Crystal record: BaLi2SiS3Se (P1)

BaLi2SiS3Se was modelled from BaAg2SiS3Se (P1) by replacing Ag by Li.

Method
We optimised the atoms and lattice with plane-wave r2SCAN in VASP. We then ran the hybrid HSE06 (VASP) on the result. For comparison we relaxed it with PBEsol (GPAW).

Computing times, on virtual CPUs of a shared AMD EPYC server
Method | k-points | One run
r2SCAN (VASP) | 5×5×5 | not given
PBEsol (GPAW) | 5×5×5 | 4.3 min on 2 CPUs
SCAN (GPAW) | 5×5×5 | 3.5 min on 8 CPUs
HSE06 (VASP) | 3×3×3 | not given
One run is the wall time to compute the 8-atom cell from scratch, at fixed geometry with those k-points, plus any analysis of its bands, orbitals and charges, which differs between methods.

To within 0.02 Å, the relaxed crystal has the higher symmetry Cm. In a test of crystals so near a higher symmetry, about one in twenty had stopped over 1 meV per atom short of its minimum. The formation energy's elemental references include the S8 molecule. Optical values are for the mean permittivity over polarisations, from direct transitions, broadened by 0.1 eV or more, and lack excitons, local fields and phonons. They have a k-mesh of their own (8×8×8), which can leave them a few per cent off. For HSE06 they come from the transitions of r2SCAN, all moved by the difference between the direct gaps, which can jump by a few tenths of an eV where that gap changes its k-point or its bands. The onset of absorption is not the band gap. In tests on known crystals, it was typically 23% too low in PBEsol and 8% too low in r2SCAN, but 9% too high with the hybrid HSE06. In tests on transparent crystals, the index at 589 nm was typically 11% too high in PBEsol and 6% too high in r2SCAN, and 3 or 4% off with the hybrid HSE06.

Properties
Property | r2SCAN | HSE06 | PBEsol
Band gap (eV) | 2.90 | 3.46 | 2.30
Formation energy (eV/atom) | −1.566 | n/a | −1.374
Volume per atom (Å³) | 22.73 | n/a | 22.24
Onset of strong absorption (10 per μm), in eV | 4.35 | 4.88 | 3.76
Reflectance at 589 nm (%) | 15.3 | 14.1 | 18.6

In r2SCAN the gap is direct; the valence edge is mainly S p and Se p; the conduction edge is mainly Si s and Ba d.

Stability
At 0 K, the machine-learned potential MACE-MPA-0 finds no imaginary vibration in a supercell of 64 atoms.

Structure
data_BaLi2SiS3Se
_symmetry_space_group_name_H-M 'P1'
_symmetry_Int_Tables_number 1
_cell_length_a 6.199
_cell_length_b 6.202
_cell_length_c 6.224
_cell_angle_alpha 115
_cell_angle_beta 114.98
_cell_angle_gamma 97.67
loop_
_atom_site_label
_atom_site_fract_x
_atom_site_fract_y
_atom_site_fract_z
Si1 0.7954 0.2832 0.4816
S1 0.835 0.9502 0.4883
S2 0.4623 0.3232 0.4884
S3 0.7749 0.2625 0.1226
Se1 0.1466 0.6342 0.8752
Li1 0.0611 0.0646 0.9987
Li2 0.5779 0.5472 0.9962
Ba1 0.3151 0.8032 0.5079